Relaxed structures: Bi2OSe2

In Bi2OSe2, every Se atom was replaced by S or Te. Each began in the structure of Bi2OSe2, and the atoms and the lattice relaxed within its symmetry.

Bi2OSe2 (P4/nmm), relaxed in PBE+D3(BJ) (VASP):
{"group": "P4/nmm", "origin": 2, "cell": {"a": 4.043, "c": 14.576}, "sites": [["Bi", "2c", 0.25, 0.25, 0.4145], ["Bi", "2c", 0.25, 0.25, 0.8657], ["O", "2b", 0.25, 0.75, 0.5], ["Se", "2c", 0.25, 0.25, 0.0973], ["Se", "2c", 0.25, 0.25, 0.6838]]}

Bi2OTe2 (P4/nmm), held on the lattice of Bi2OSe2, relaxed in PBE+D3(BJ) (VASP):
{"group": "P4/nmm", "origin": 2, "cell": {"a": 4.043, "c": 14.575}, "sites": [["Bi", "2c", 0.25, 0.25, 0.4172], ["Bi", "2c", 0.25, 0.25, 0.8672], ["O", "2b", 0.25, 0.75, 0.5], ["Te", "2c", 0.25, 0.25, 0.0929], ["Te", "2c", 0.25, 0.25, 0.6783]]}
